Relaxed structures: Sc3Si2

In Sc3Si2, one Si atom in 12 was replaced by Al, Ni or As. All runs used one cell of 30 atoms, in which the atoms and the lattice relaxed.

Sc3Si2 (P4/mbm), relaxed in r2SCAN+rVV10:
{"group": "P4/mbm", "cell": {"a": 6.994, "c": 3.937}, "sites": [["Sc", "2a", 0, 0, 0], ["Sc", "4h", 0.1744, 0.6744, 0.5], ["Si", "4g", 0.1222, 0.3778, 0]]}

Sc3Si2 (P4/mbm), relaxed in HSE06:
{"group": "P4/mbm", "cell": {"a": 6.988, "c": 3.958}, "sites": [["Sc", "2a", 0, 0, 0], ["Sc", "4h", 0.1735, 0.6735, 0.5], ["Si", "4g", 0.1231, 0.3769, 0]]}

Sc3Si2 (P4/mbm), relaxed in HISS:
{"group": "P4/mbm", "cell": {"a": 6.971, "c": 3.959}, "sites": [["Sc", "2a", 0, 0, 0], ["Sc", "4h", 0.1736, 0.6736, 0.5], ["Si", "4g", 0.1229, 0.3771, 0]]}

Al substituting for Si in Sc3Si2 (P4/mbm), 1 in 12, relaxed in r2SCAN:
{"group": "Amm2", "cell": {"a": 11.792, "b": 9.983, "c": 9.966}, "sites": [["Al", "2a", 0, 0, 0.8802], ["Sc", "2b", 0.5, 0, 0.3254], ["Sc", "2b", 0.5, 0, 0.6746], ["Sc", "4c", 0.1688, 0, 0.3261], ["Sc", "4c", 0.1705, 0, 0.6702], ["Sc", "4d", 0, 0.2472, 0.2472], ["Sc", "4e", 0.5, 0.1739, 0.9997], ["Sc", "8f", 0.171, 0.1779, 0.0019], ["Sc", "8f", 0.334, 0.2499, 0.7502], ["Si", "2a", 0, 0, 0.1259], ["Si", "4c", 0.3328, 0, 0.8788], ["Si", "4c", 0.3341, 0, 0.1225], ["Si", "4d", 0, 0.1217, 0.4992], ["Si", "8f", 0.3353, 0.1222, 0.4995]]}

Al substituting for Si in Sc3Si2 (P4/mbm), 1 in 12, relaxed in PBEsol:
{"group": "Amm2", "cell": {"a": 11.472, "b": 9.947, "c": 9.94}, "sites": [["Al", "2a", 0, 0, 0.879], ["Sc", "2b", 0.5, 0, 0.3249], ["Sc", "2b", 0.5, 0, 0.6753], ["Sc", "4c", 0.1687, 0, 0.3264], ["Sc", "4c", 0.1705, 0, 0.6687], ["Sc", "4d", 0, 0.2472, 0.2468], ["Sc", "4e", 0.5, 0.1732, 0.9997], ["Sc", "8f", 0.1707, 0.1781, 0.003], ["Sc", "8f", 0.3336, 0.2497, 0.7504], ["Si", "2a", 0, 0, 0.1261], ["Si", "4c", 0.3316, 0, 0.8783], ["Si", "4c", 0.3338, 0, 0.1232], ["Si", "4d", 0, 0.1224, 0.4987], ["Si", "8f", 0.3361, 0.1225, 0.4995]]}

Al substituting for Si in Sc3Si2 (P4/mbm), 1 in 12, relaxed in r2SCAN+rVV10:
{"group": "Amm2", "cell": {"a": 11.743, "b": 9.968, "c": 9.952}, "sites": [["Al", "2a", 0, 0, 0.88], ["Sc", "2b", 0.5, 0, 0.3253], ["Sc", "2b", 0.5, 0, 0.6747], ["Sc", "4c", 0.1688, 0, 0.326], ["Sc", "4c", 0.1705, 0, 0.6702], ["Sc", "4d", 0, 0.2473, 0.2472], ["Sc", "4e", 0.5, 0.1739, 0.9998], ["Sc", "8f", 0.1709, 0.178, 0.002], ["Sc", "8f", 0.3339, 0.2499, 0.7502], ["Si", "2a", 0, 0, 0.1259], ["Si", "4c", 0.3327, 0, 0.8788], ["Si", "4c", 0.3341, 0, 0.1226], ["Si", "4d", 0, 0.1218, 0.4992], ["Si", "8f", 0.3354, 0.1222, 0.4995]]}

Al substituting for Si in Sc3Si2 (P4/mbm), 1 in 12, relaxed in HSE06:
{"group": "Amm2", "cell": {"a": 11.931, "b": 9.923, "c": 9.907}, "sites": [["Al", "2a", 0, 0, 0.8796], ["Sc", "2b", 0.5, 0, 0.3269], ["Sc", "2b", 0.5, 0, 0.6735], ["Sc", "4c", 0.1701, 0, 0.3261], ["Sc", "4c", 0.1721, 0, 0.6718], ["Sc", "4d", 0, 0.2471, 0.2477], ["Sc", "4e", 0.5, 0.172, 0.9993], ["Sc", "8f", 0.1722, 0.1758, 0.0011], ["Sc", "8f", 0.3351, 0.2499, 0.25], ["Si", "2a", 0, 0, 0.1272], ["Si", "4c", 0.3343, 0, 0.8767], ["Si", "4c", 0.3347, 0, 0.1238], ["Si", "4d", 0, 0.1217, 0.4997], ["Si", "8f", 0.3353, 0.1237, 0.4996]]}

Al substituting for Si in Sc3Si2 (P4/mbm), 1 in 12, relaxed in HISS:
{"group": "Amm2", "cell": {"a": 11.944, "b": 9.896, "c": 9.886}, "sites": [["Al", "2a", 0, 0, 0.8796], ["Sc", "2b", 0.5, 0, 0.327], ["Sc", "2b", 0.5, 0, 0.6733], ["Sc", "4c", 0.1703, 0, 0.3261], ["Sc", "4c", 0.1723, 0, 0.6724], ["Sc", "4d", 0, 0.2468, 0.2479], ["Sc", "4e", 0.5, 0.1722, 0.9994], ["Sc", "8f", 0.1723, 0.1758, 0.0008], ["Sc", "8f", 0.3352, 0.2498, 0.2498], ["Si", "2a", 0, 0, 0.1269], ["Si", "4c", 0.3346, 0, 0.8767], ["Si", "4c", 0.3348, 0, 0.1235], ["Si", "4d", 0, 0.1214, 0.5], ["Si", "8f", 0.3352, 0.1235, 0.4997]]}

Ni substituting for Si in Sc3Si2 (P4/mbm), 1 in 12, relaxed in r2SCAN:
{"group": "Amm2", "cell": {"a": 11.761, "b": 9.847, "c": 9.975}, "sites": [["Ni", "2a", 0, 0, 0.885], ["Sc", "2b", 0.5, 0, 0.3259], ["Sc", "2b", 0.5, 0, 0.6732], ["Sc", "4c", 0.1646, 0, 0.3241], ["Sc", "4c", 0.165, 0, 0.6726], ["Sc", "4d", 0, 0.2392, 0.7508], ["Sc", "4e", 0.5, 0.1757, 0.9999], ["Sc", "8f", 0.1678, 0.1738, 0.0015], ["Sc", "8f", 0.3324, 0.2492, 0.7503], ["Si", "2a", 0, 0, 0.1203], ["Si", "4c", 0.3327, 0, 0.8783], ["Si", "4c", 0.334, 0, 0.1231], ["Si", "4d", 0, 0.1222, 0.4961], ["Si", "8f", 0.3328, 0.1227, 0.4996]]}

Ni substituting for Si in Sc3Si2 (P4/mbm), 1 in 12, relaxed in PBEsol:
{"group": "Amm2", "cell": {"a": 11.523, "b": 9.797, "c": 9.917}, "sites": [["Ni", "2a", 0, 0, 0.8837], ["Sc", "2b", 0.5, 0, 0.3262], ["Sc", "2b", 0.5, 0, 0.6733], ["Sc", "4c", 0.1655, 0, 0.3247], ["Sc", "4c", 0.1659, 0, 0.6726], ["Sc", "4d", 0, 0.2399, 0.7504], ["Sc", "4e", 0.5, 0.175, 0], ["Sc", "8f", 0.1682, 0.173, 0.0014], ["Sc", "8f", 0.3326, 0.2492, 0.7503], ["Si", "2a", 0, 0, 0.121], ["Si", "4c", 0.333, 0, 0.8774], ["Si", "4c", 0.3343, 0, 0.1237], ["Si", "4d", 0, 0.1226, 0.4963], ["Si", "8f", 0.333, 0.1234, 0.4997]]}

Ni substituting for Si in Sc3Si2 (P4/mbm), 1 in 12, relaxed in r2SCAN+rVV10:
{"group": "Amm2", "cell": {"a": 11.722, "b": 9.831, "c": 9.957}, "sites": [["Ni", "2a", 0, 0, 0.8849], ["Sc", "2b", 0.5, 0, 0.3259], ["Sc", "2b", 0.5, 0, 0.6733], ["Sc", "4c", 0.1647, 0, 0.3241], ["Sc", "4c", 0.1649, 0, 0.6727], ["Sc", "4d", 0, 0.2392, 0.7508], ["Sc", "4e", 0.5, 0.1757, 0.9999], ["Sc", "8f", 0.1677, 0.1737, 0.0015], ["Sc", "8f", 0.3323, 0.2492, 0.7503], ["Si", "2a", 0, 0, 0.1205], ["Si", "4c", 0.3327, 0, 0.8782], ["Si", "4c", 0.334, 0, 0.1231], ["Si", "4d", 0, 0.1223, 0.4961], ["Si", "8f", 0.3327, 0.1228, 0.4996]]}

Ni substituting for Si in Sc3Si2 (P4/mbm), 1 in 12, relaxed in HSE06:
{"group": "Amm2", "cell": {"a": 11.786, "b": 9.789, "c": 9.991}, "sites": [["Ni", "2a", 0, 0, 0.8865], ["Sc", "2b", 0.5, 0, 0.3272], ["Sc", "2b", 0.5, 0, 0.6718], ["Sc", "4c", 0.1647, 0, 0.3241], ["Sc", "4c", 0.1663, 0, 0.6693], ["Sc", "4d", 0, 0.2381, 0.7506], ["Sc", "4e", 0.5, 0.1744, 0.9999], ["Sc", "8f", 0.1697, 0.1737, 0.0029], ["Sc", "8f", 0.3326, 0.2486, 0.7506], ["Si", "2a", 0, 0, 0.1211], ["Si", "4c", 0.3324, 0, 0.877], ["Si", "4c", 0.3341, 0, 0.1253], ["Si", "4d", 0, 0.1236, 0.4956], ["Si", "8f", 0.3333, 0.1237, 0.499]]}

Ni substituting for Si in Sc3Si2 (P4/mbm), 1 in 12, relaxed in HISS:
{"group": "Amm2", "cell": {"a": 11.79, "b": 9.761, "c": 9.974}, "sites": [["Ni", "2a", 0, 0, 0.8881], ["Sc", "2b", 0.5, 0, 0.3273], ["Sc", "2b", 0.5, 0, 0.6717], ["Sc", "4c", 0.1646, 0, 0.324], ["Sc", "4c", 0.1662, 0, 0.669], ["Sc", "4d", 0, 0.2381, 0.7506], ["Sc", "4e", 0.5, 0.1744, 0], ["Sc", "8f", 0.1698, 0.174, 0.0029], ["Sc", "8f", 0.3326, 0.2485, 0.7505], ["Si", "2a", 0, 0, 0.121], ["Si", "4c", 0.3323, 0, 0.8773], ["Si", "4c", 0.334, 0, 0.1252], ["Si", "4d", 0, 0.1236, 0.4954], ["Si", "8f", 0.3334, 0.1234, 0.4988]]}

As substituting for Si in Sc3Si2 (P4/mbm), 1 in 12, relaxed in r2SCAN:
{"group": "Amm2", "cell": {"a": 11.807, "b": 9.869, "c": 9.981}, "sites": [["As", "2a", 0, 0, 0.8688], ["Sc", "2b", 0.5, 0, 0.3254], ["Sc", "2b", 0.5, 0, 0.6748], ["Sc", "4c", 0.1666, 0, 0.3272], ["Sc", "4c", 0.1676, 0, 0.67], ["Sc", "4d", 0, 0.2485, 0.2486], ["Sc", "4e", 0.5, 0.1743, 0.0003], ["Sc", "8f", 0.1652, 0.1737, 0.0015], ["Sc", "8f", 0.3329, 0.2497, 0.7502], ["Si", "2a", 0, 0, 0.1311], ["Si", "4c", 0.3321, 0, 0.8778], ["Si", "4c", 0.3328, 0, 0.1224], ["Si", "4d", 0, 0.1234, 0.5003], ["Si", "8f", 0.3335, 0.1226, 0.5]]}

As substituting for Si in Sc3Si2 (P4/mbm), 1 in 12, relaxed in PBEsol:
{"group": "Amm2", "cell": {"a": 11.563, "b": 9.829, "c": 9.913}, "sites": [["As", "2a", 0, 0, 0.87], ["Sc", "2b", 0.5, 0, 0.3256], ["Sc", "2b", 0.5, 0, 0.6745], ["Sc", "4c", 0.1671, 0, 0.3274], ["Sc", "4c", 0.1677, 0, 0.6706], ["Sc", "4d", 0, 0.2487, 0.2488], ["Sc", "4e", 0.5, 0.1736, 0.0002], ["Sc", "8f", 0.1655, 0.173, 0.0011], ["Sc", "8f", 0.333, 0.2497, 0.7502], ["Si", "2a", 0, 0, 0.1308], ["Si", "4c", 0.3324, 0, 0.8771], ["Si", "4c", 0.3329, 0, 0.123], ["Si", "4d", 0, 0.1238, 0.5001], ["Si", "8f", 0.3335, 0.1232, 0.4999]]}

As substituting for Si in Sc3Si2 (P4/mbm), 1 in 12, relaxed in r2SCAN+rVV10:
{"group": "Amm2", "cell": {"a": 11.771, "b": 9.853, "c": 9.961}, "sites": [["As", "2a", 0, 0, 0.869], ["Sc", "2b", 0.5, 0, 0.3254], ["Sc", "2b", 0.5, 0, 0.6748], ["Sc", "4c", 0.1666, 0, 0.3272], ["Sc", "4c", 0.1676, 0, 0.6702], ["Sc", "4d", 0, 0.2485, 0.2486], ["Sc", "4e", 0.5, 0.1743, 0.0003], ["Sc", "8f", 0.1652, 0.1737, 0.0014], ["Sc", "8f", 0.3328, 0.2498, 0.7502], ["Si", "2a", 0, 0, 0.131], ["Si", "4c", 0.3321, 0, 0.8777], ["Si", "4c", 0.3327, 0, 0.1225], ["Si", "4d", 0, 0.1235, 0.5003], ["Si", "8f", 0.3335, 0.1227, 0.5]]}

As substituting for Si in Sc3Si2 (P4/mbm), 1 in 12, relaxed in HSE06:
{"group": "Amm2", "cell": {"a": 11.818, "b": 9.83, "c": 9.98}, "sites": [["As", "2a", 0, 0, 0.8674], ["Sc", "2b", 0.5, 0, 0.3266], ["Sc", "2b", 0.5, 0, 0.6737], ["Sc", "4c", 0.1659, 0, 0.3283], ["Sc", "4c", 0.167, 0, 0.6684], ["Sc", "4d", 0, 0.2486, 0.2484], ["Sc", "4e", 0.5, 0.1736, 0.0002], ["Sc", "8f", 0.1647, 0.1725, 0.0016], ["Sc", "8f", 0.3327, 0.2497, 0.7503], ["Si", "2a", 0, 0, 0.133], ["Si", "4c", 0.3318, 0, 0.8766], ["Si", "4c", 0.3327, 0, 0.1239], ["Si", "4d", 0, 0.1251, 0.5002], ["Si", "8f", 0.3333, 0.1234, 0.4999]]}

As substituting for Si in Sc3Si2 (P4/mbm), 1 in 12, relaxed in HISS:
{"group": "Amm2", "cell": {"a": 11.818, "b": 9.798, "c": 9.967}, "sites": [["As", "2a", 0, 0, 0.8667], ["Sc", "2b", 0.5, 0, 0.3266], ["Sc", "2b", 0.5, 0, 0.6737], ["Sc", "4c", 0.1656, 0, 0.3282], ["Sc", "4c", 0.1668, 0, 0.6682], ["Sc", "4d", 0, 0.2487, 0.2484], ["Sc", "4e", 0.5, 0.1738, 0.0002], ["Sc", "8f", 0.1644, 0.1725, 0.0018], ["Sc", "8f", 0.3325, 0.2496, 0.7503], ["Si", "2a", 0, 0, 0.1333], ["Si", "4c", 0.3318, 0, 0.8768], ["Si", "4c", 0.3327, 0, 0.1237], ["Si", "4d", 0, 0.1251, 0.5003], ["Si", "8f", 0.3333, 0.123, 0.4999]]}
